Relaxed structures: Sn2Se3S

In a sheet of Sn2Se3S, every Sn atom was replaced by V, Ge or Zr. Each began in the structure of Sn2Se3S, and the atoms and the in-plane lattice relaxed within its symmetry.

A sheet of V2Se3S, spin-polarized, relaxed in PBE (GPAW):
12
Lattice="3.311 5.7347 0 -6.6219 0 0 0 0 16.0942" pbc="T T F"
Se -4.971 0.953 6.442
Se -1.651 0.953 6.442
Se -3.311 3.828 6.442
S 0 3.823 6.651
V -3.311 0 8.047
V 0 0 8.047
V -1.655 2.867 8.047
V 1.655 2.867 8.047
S -3.311 1.912 9.443
Se 0 1.907 9.652
Se -1.66 4.781 9.652
Se 1.66 4.781 9.652

A sheet of V2Se3S, spin-polarized, relaxed in LDA (CP2K) (doubtful):
12
Lattice="3.2072 5.555 0 -6.4143 0 0 0 0 16.0942" pbc="T T F"
Se -4.812 0.925 6.451
Se -1.603 0.925 6.451
Se -3.207 3.704 6.451
S 0 3.703 6.662
V -3.207 0 8.047
V 0 0 8.047
V -1.604 2.777 8.047
V 1.604 2.777 8.047
S -3.207 1.852 9.432
Se 0 1.851 9.643
Se -1.605 4.63 9.643
Se 1.605 4.63 9.643

A sheet of Ge2Se3S, relaxed in PBE (GPAW):
12
Lattice="3.5792 6.1994 0 -7.1585 0 0 0 0 16.0347" pbc="T T F"
Se -5.373 1.031 6.488
Se -1.785 1.031 6.488
Se -3.579 4.138 6.488
S 0 4.133 6.666
Ge -3.579 0 8.017
Ge 0 0 8.017
Ge -1.79 3.1 8.017
Ge 1.79 3.1 8.017
S -3.579 2.066 9.369
Se 0 2.062 9.547
Se -1.794 5.169 9.547
Se 1.794 5.169 9.547

A sheet of Ge2Se3S, relaxed in LDA (CP2K):
12
Lattice="3.4939 6.0517 0 -6.9879 0 0 0 0 16.0347" pbc="T T F"
Se -5.247 1.005 6.505
Se -1.741 1.005 6.505
Se -3.494 4.041 6.505
S 0 4.034 6.681
Ge -3.494 0 8.017
Ge 0 0 8.017
Ge -1.747 3.026 8.017
Ge 1.747 3.026 8.017
S -3.494 2.017 9.354
Se 0 2.011 9.53
Se -1.753 5.046 9.53
Se 1.753 5.046 9.53

A sheet of Zr2Se3S, relaxed in PBE (GPAW):
12
Lattice="3.7617 6.5155 0 -7.5235 0 0 0 0 16.2609" pbc="T T F"
Se -5.647 1.083 6.526
Se -1.876 1.083 6.526
Se -3.762 4.349 6.526
S 0 4.344 6.745
Zr -3.762 0 8.13
Zr 0 0 8.13
Zr -1.881 3.258 8.13
Zr 1.881 3.258 8.13
S -3.762 2.172 9.516
Se 0 2.166 9.735
Se -1.886 5.432 9.735
Se 1.886 5.432 9.735

A sheet of Ge2Se3S, held on the lattice of Sn2Se3S, relaxed in PBE (GPAW):
12
Lattice="3.8197 6.6159 0 -7.6394 0 0 0 0 16.2173" pbc="T T F"
Se -5.737 1.098 6.646
Se -1.902 1.098 6.646
Se -3.82 4.42 6.646
S 0 4.411 6.823
Ge -3.82 0 8.109
Ge 0 0 8.109
Ge -1.91 3.308 8.109
Ge 1.91 3.308 8.109
S -3.82 2.205 9.394
Se 0 2.196 9.572
Se -1.918 5.518 9.572
Se 1.918 5.518 9.572

A sheet of Ge2Se3S, held on the lattice of Sn2Se3S, relaxed in LDA (CP2K):
12
Lattice="3.7318 6.4637 0 -7.4636 0 0 0 0 16.2173" pbc="T T F"
Se -5.605 1.073 6.658
Se -1.859 1.073 6.658
Se -3.732 4.317 6.658
S 0 4.309 6.828
Ge -3.732 0 8.109
Ge 0 0 8.109
Ge -1.866 3.232 8.109
Ge 1.866 3.232 8.109
S -3.732 2.155 9.39
Se 0 2.147 9.56
Se -1.873 5.39 9.56
Se 1.873 5.39 9.56
